Relaxed structures: Cs2Cu2Cl3Br3

A uniaxial stress strained Cs2Cu2Cl3Br3 along [010]. Positive strain is tensile. Indices refer to the conventional cell of the ordered crystal (Cm). The atoms and the rest of the lattice relaxed, so that the only stress is the imposed one.

Cs2Cu2Cl3Br3 (Cm), -0.8% uniaxial strain along [010], spin-polarized, relaxed in PBEsol (VASP):
{"group": "Cm", "cell": {"a": 12.634, "b": 7.156, "c": 6.184, "beta": 92.14}, "sites": [["Br", "2a", 0.3344, 0.5, 0.2716], ["Br", "4b", 0.4241, 0.2579, 0.7474], ["Cl", "2a", 0.157, 0, 0.6791], ["Cl", "4b", 0.0761, 0.227, 0.2068], ["Cs", "2a", 0.1692, 0.5, 0.745], ["Cs", "2a", 0.3295, 0, 0.2327], ["Cu", "2a", 0.0036, 0, 0.4732], ["Cu", "2a", 0.0059, 0, 0.9799]]}

Cs2Cu2Cl3Br3 (Cm), +0.8% uniaxial strain along [010], spin-polarized, relaxed in PBEsol (VASP):
{"group": "Cm", "cell": {"a": 12.561, "b": 7.272, "c": 6.173, "beta": 92.06}, "sites": [["Br", "2a", 0.166, 0, 0.7283], ["Br", "4b", 0.0765, 0.2393, 0.2526], ["Cl", "2a", 0.3427, 0.5, 0.3206], ["Cl", "4b", 0.4233, 0.2761, 0.7934], ["Cs", "2a", 0.1692, 0.5, 0.7676], ["Cs", "2a", 0.332, 0, 0.2544], ["Cu", "2a", 0.4939, 0.5, 0.0206], ["Cu", "2a", 0.4964, 0.5, 0.5267]]}

Cs2Cu2Cl3Br3 (Cm), +1.6% uniaxial strain along [010], spin-polarized, relaxed in PBEsol (VASP):
{"group": "Cm", "cell": {"a": 12.529, "b": 7.329, "c": 6.17, "beta": 91.96}, "sites": [["Br", "2a", 0.1662, 0, 0.7278], ["Br", "4b", 0.0768, 0.238, 0.2525], ["Cl", "2a", 0.3426, 0.5, 0.3211], ["Cl", "4b", 0.423, 0.2777, 0.7938], ["Cs", "2a", 0.1687, 0.5, 0.7676], ["Cs", "2a", 0.3325, 0, 0.2531], ["Cu", "2a", 0.4939, 0.5, 0.021], ["Cu", "2a", 0.4965, 0.5, 0.5267]]}

Cs2Cu2Cl3Br3 (Cm), +1.6% uniaxial strain along [010], other dimensions held, spin-polarized, relaxed in PBEsol (VASP):
{"group": "Cm", "cell": {"a": 12.597, "b": 7.329, "c": 6.177, "beta": 92.14}, "sites": [["Br", "2a", 0.1656, 0, 0.7276], ["Br", "4b", 0.0762, 0.2378, 0.2525], ["Cl", "2a", 0.3431, 0.5, 0.3213], ["Cl", "4b", 0.4235, 0.2778, 0.7936], ["Cs", "2a", 0.1693, 0.5, 0.7678], ["Cs", "2a", 0.3322, 0, 0.2535], ["Cu", "2a", 0.4939, 0.5, 0.0208], ["Cu", "2a", 0.4964, 0.5, 0.5267]]}
